VMn3O8 (Pmmm)

The starting structure is that of MnO2 (P4_2/mnm), with 1/4 of the Mn replaced by V in one ordered arrangement.

Method
Quantum ESPRESSO relaxed the cell in PBE, with GBRV 1.5 ultrasoft PBE pseudopotentials, cutoffs of 40 Ry for the orbitals and 320 Ry for the density, and Gaussian smearing of 0.1 eV. A copy was also relaxed with the machine-learned potential MACE-MPA-0.

Computing times, on virtual CPUs of a shared server
Method | k-points | One run
PBE (Quantum ESPRESSO) | 12×6×6 | 3.1 min on 16 CPUs
MACE-MPA-0 | n/a | under 1 s on 1 CPU
One run is the wall time to compute the 12-atom cell from scratch, at fixed geometry with those k-points, plus any analysis of its bands, orbitals and charges, which differs between methods.

PBE often misses the gap of magnetic compounds like this one. The formation energy's elemental references include antiferromagnetic fcc Mn. Bulk VMn3O8 was computed with one antiparallel order, which can lower its symmetry. At its relaxed geometry under PBE, the parallel order ends about 70 meV per magnetic atom higher, and no other order was tried. The k-mesh alone can make changes of about 3% in the density of states, so its trend here is hardly resolved.

Properties
Property | Method and value
Formation energy (eV/atom) | PBE gives −1.872
Spin moment per atom (μB) | PBE gives 0.31
Volume per atom (Å³) | PBE gives 9.56, MACE-MPA-0 gives 10.06
Bulk modulus (GPa) | MACE-MPA-0 gives 135

It has no band gap in PBE, and the states at the Fermi level are mainly V d and Mn d.

Stability
At 0 K, MACE-MPA-0 finds it unstable, with imaginary vibration at the zone centre (down to 53i cm⁻¹).

Structure
The crystal is orthorhombic (Pmmm). Its primitive cell in fractional coordinates:
a, b, c = 2.861, 6.313, 6.353 Å; α, β, γ = 90°, 90°, 90°
O 0 0 0.6968
O 0.5 0.696 0.5
O 0 0 0.3032
O 0.5 0.304 0.5
O 0 0.5 0.1962
O 0.5 0.1977 0
O 0 0.5 0.8038
O 0.5 0.8023 0
V 0.5 0.5 0
Mn 0 0 0
Mn 0.5 0 0.5
Mn 0 0.5 0.5